Relaxed structures: Sc3HfC2S2

Films of Sc3HfC2S2 with (11-20) faces were cut to different thicknesses. Each has the bulk's composition, and bare surfaces. The in-plane lattice was held at the bulk's, and all atoms relaxed.

The (11-20) surface of Sc3HfC2S2 (P3m1), 5.1 Å film, relaxed in r2SCAN:
24
Lattice="11.9447 0 0 0 5.9374 0 0 0 16.3924" pbc="T T F"
S 1.73 1.353 6.2
S 7.737 2.585 6.154
Sc 5.893 0.784 6.586
Hf 9.505 0.846 6.649
Sc 11.881 3.105 6.583
Sc 3.53 3.16 6.604
C 4.736 4.935 6.706
C 10.625 4.964 6.696
Sc 0.051 0.093 8.196
Sc 3.46 0.063 8.196
C 4.729 1.97 8.196
C 10.665 1.994 8.196
Sc 5.973 3.886 8.196
Hf 9.484 3.938 8.196
S 1.707 4.096 8.196
S 7.745 5.805 8.196
Hf 9.505 0.846 9.744
C 4.736 4.935 9.686
C 10.625 4.964 9.697
Sc 5.893 0.784 9.807
Sc 11.881 3.105 9.809
Sc 3.53 3.16 9.788
S 1.73 1.353 10.192
S 7.737 2.585 10.238

The (11-20) surface of Sc3HfC2S2 (P3m1), 5.1 Å film, relaxed in PBEsol:
24
Lattice="11.8422 0 0 0 5.8767 0 0 0 16.3924" pbc="T T F"
S 7.671 2.613 6.235
S 1.714 1.307 6.26
Sc 5.851 0.794 6.599
Hf 9.421 0.844 6.64
Sc 3.5 3.115 6.615
Sc 11.779 3.059 6.595
C 4.697 4.889 6.716
C 10.537 4.906 6.7
Sc 0.055 0.081 8.196
Sc 3.422 0.057 8.196
C 4.69 1.953 8.196
C 10.567 1.954 8.196
Sc 5.936 3.855 8.196
Hf 9.376 3.886 8.196
S 1.69 4.025 8.196
S 7.685 5.778 8.196
C 4.697 4.889 9.677
C 10.537 4.906 9.692
Sc 5.851 0.794 9.793
Hf 9.421 0.844 9.753
Sc 3.5 3.115 9.777
Sc 11.779 3.059 9.798
S 1.714 1.307 10.132
S 7.671 2.613 10.158

The (11-20) surface of Sc3HfC2S2 (P3m1), 6.8 Å film, relaxed in r2SCAN:
32
Lattice="11.9447 0 0 0 5.9374 0 0 0 18.0886" pbc="T T F"
S 1.734 1.306 6.195
S 7.763 2.684 6.226
Sc 5.938 0.823 6.629
Sc 3.501 3.136 6.633
Hf 9.463 0.827 6.743
Sc 11.926 3.106 6.67
C 10.632 4.97 6.687
C 4.732 4.954 6.773
C 4.731 1.978 8.029
Sc 3.445 0.111 8.06
C 10.665 1.949 8.125
Sc 5.969 3.859 8.087
Hf 9.457 3.881 8.108
Sc 0.004 0.055 8.153
S 1.737 4.088 8.173
S 7.718 5.816 8.212
S 1.737 1.119 9.916
S 7.718 2.847 9.877
Sc 0.004 3.024 9.935
Sc 5.969 0.89 10.001
Hf 9.457 0.912 9.98
Sc 3.445 3.08 10.028
C 10.665 4.917 9.963
C 4.731 4.946 10.06
C 4.732 1.986 11.316
Hf 9.463 3.796 11.346
Sc 11.926 0.137 11.419
C 10.632 2.001 11.402
Sc 3.501 0.167 11.456
Sc 5.938 3.792 11.459
S 1.734 4.275 11.893
S 7.763 5.652 11.863

The (11-20) surface of Sc3HfC2S2 (P3m1), 6.8 Å film, relaxed in PBEsol:
32
Lattice="11.8422 0 0 0 5.8767 0 0 0 18.0886" pbc="T T F"
S 1.717 1.262 6.267
S 7.686 2.688 6.285
Sc 5.886 0.825 6.651
Sc 3.472 3.09 6.653
Sc 11.826 3.062 6.692
C 10.549 4.921 6.704
Hf 9.375 0.836 6.76
C 4.69 4.902 6.789
Sc 3.415 0.094 8.093
C 10.582 1.932 8.146
C 4.689 1.956 8.061
Sc 5.922 3.827 8.108
Hf 9.365 3.847 8.123
Sc 0.019 0.056 8.155
S 1.722 4.03 8.18
S 7.647 5.77 8.223
S 1.722 1.092 9.908
S 7.647 2.831 9.866
Sc 0.019 2.994 9.934
C 10.582 4.87 9.943
Sc 5.922 0.889 9.98
Hf 9.365 0.908 9.965
Sc 3.415 3.033 9.995
C 4.689 4.895 10.028
C 4.69 1.963 11.3
Hf 9.375 3.774 11.329
Sc 11.826 0.123 11.397
Sc 3.472 0.151 11.436
C 10.549 1.982 11.384
Sc 5.886 3.763 11.438
S 1.717 4.2 11.822
S 7.686 5.627 11.804

The (11-20) surface of Sc3HfC2S2 (P3m1), 8.5 Å film, relaxed in r2SCAN:
40
Lattice="11.9447 0 0 0 5.9374 0 0 0 19.7847" pbc="T T F"
S 1.732 1.338 6.127
S 7.767 2.62 6.118
Sc 5.914 0.818 6.586
Sc 3.512 3.137 6.594
Sc 11.921 3.107 6.636
Hf 9.471 0.842 6.723
C 4.737 4.95 6.716
C 10.625 4.975 6.691
Sc 3.464 0.046 8.121
C 4.726 1.977 8.099
C 10.674 1.985 8.134
Sc 5.951 3.916 8.144
Sc 0.014 0.047 8.179
Hf 9.488 3.934 8.184
S 1.733 4.05 8.154
S 7.722 5.847 8.186
Sc 5.877 0.942 9.892
Hf 9.472 0.937 9.892
S 1.736 1.069 9.892
S 7.722 2.883 9.892
Sc 3.526 3.018 9.892
Sc 11.903 2.967 9.892
C 4.732 4.943 9.892
C 10.633 4.914 9.892
Sc 0.014 0.047 11.606
Sc 5.951 3.916 11.641
Hf 9.488 3.934 11.601
S 1.733 4.05 11.63
S 7.722 5.847 11.598
Sc 3.464 0.046 11.664
C 4.726 1.977 11.686
C 10.674 1.985 11.651
Hf 9.471 0.842 13.061
Sc 11.921 3.107 13.148
C 4.737 4.95 13.069
C 10.625 4.975 13.094
Sc 5.914 0.818 13.198
Sc 3.512 3.137 13.191
S 1.732 1.338 13.658
S 7.767 2.62 13.667

The (11-20) surface of Sc3HfC2S2 (P3m1), 8.5 Å film, relaxed in PBEsol:
40
Lattice="11.8422 0 0 0 5.8767 0 0 0 19.7847" pbc="T T F"
S 1.716 1.286 6.215
S 7.691 2.646 6.217
Sc 5.868 0.822 6.617
Sc 3.478 3.093 6.625
Hf 9.385 0.848 6.74
Sc 11.822 3.064 6.666
C 4.696 4.899 6.741
C 10.537 4.922 6.708
Sc 3.429 0.04 8.148
C 4.685 1.957 8.117
Sc 0.024 0.043 8.19
C 10.587 1.96 8.16
Sc 5.909 3.877 8.164
Hf 9.391 3.892 8.195
S 1.718 3.993 8.18
S 7.654 5.802 8.208
Sc 5.834 0.939 9.892
Hf 9.389 0.932 9.892
S 1.72 1.051 9.892
S 7.653 2.86 9.892
Sc 11.808 2.937 9.892
Sc 3.494 2.977 9.892
C 4.692 4.892 9.892
C 10.549 4.867 9.892
Sc 0.024 0.043 11.595
Sc 3.429 0.04 11.637
C 10.587 1.96 11.625
Sc 5.909 3.877 11.621
Hf 9.391 3.892 11.59
S 1.718 3.993 11.605
S 7.654 5.802 11.577
C 4.685 1.957 11.668
Hf 9.385 0.848 13.045
C 4.696 4.899 13.043
Sc 11.822 3.064 13.119
C 10.537 4.922 13.077
Sc 5.868 0.822 13.168
Sc 3.478 3.093 13.16
S 1.716 1.286 13.57
S 7.691 2.646 13.568
